Crystal record: CuHg2AlTeS3 (P1)

CuHg2AlTeS3 was derived from CuHg2GaTe4 (I-4) by replacing 75% of the Te by S in an ordered pattern, then replacing Ga by Al.

How was it computed?
Structure relaxed by r2SCAN in a DFT program. Relaxed separately: the hybrid HSE06 and PBEsol.

Computing times, on virtual CPUs of a shared AMD EPYC server
Method | k-points | One run
r2SCAN | 5×5×7 | 3.7 min on 1 CPU
PBEsol | 5×5×7 | 2 min on 1 CPU
HSE06 | 3×3×4 | 2.8 min on 1 CPU
HISS+SOC | 3×3×4 | 4.3 min on 8 CPUs
One run is the wall time to compute the 8-atom cell from scratch, at fixed geometry with those k-points, plus any analysis of its bands, orbitals and charges, which differs between methods. Semilocal runs correct the energies, forces and stresses of HSE06 and HISS+SOC for a coarse k-mesh, and a single run's time leaves them out.

Spin-orbit coupling is left out of the properties listed below, though the crystal holds Hg and Te. The formation energy's elemental references include the S8 molecule. The HSE06 k-mesh is coarse, which can put its gap about 0.1 eV off.

Where are the atoms?
The crystal is triclinic (P1). Its primitive cell in POSCAR format:
CuHg2AlTeS3
1.0
-2.8353 2.9162 5.6136
2.9924 -2.8726 5.671
2.8564 2.8938 -5.5914
Cu Al S Te Hg
1 1 3 1 2
Direct
0.9926 0.0455 0.009
0.7219 0.2138 0.4635
0.6633 0.1219 0.0448
0.8705 0.9124 0.534
0.3759 0.3294 0.4604
0.0781 0.6296 0.9511
0.5236 0.4933 0.0131
0.2741 0.7541 0.5241

What does the calculation predict?
Band gap (eV): r2SCAN gives 0.50, HSE06 gives 1.20, PBEsol gives 0.25
Formation energy (eV/atom): r2SCAN gives −0.514, HSE06 gives −0.534, PBEsol gives −0.424
Volume per atom (Å³): r2SCAN gives 23.96, HSE06 gives 24.09, PBEsol gives 23.39
Bulk modulus (GPa): PBEsol gives 64
Harmonic-mean electron mass (m_e): r2SCAN gives 0.102, HSE06 gives 0.138
Harmonic-mean hole mass (m_e): HSE06 gives 0.33

In r2SCAN the valence edge is mainly S p and Cu d. The hybrid HISS+SOC in a DFT program disagrees on the band gap, giving 1.65 eV.

What is known of its stability?
At 0 K, r2SCAN finds no imaginary vibration at the zone centre.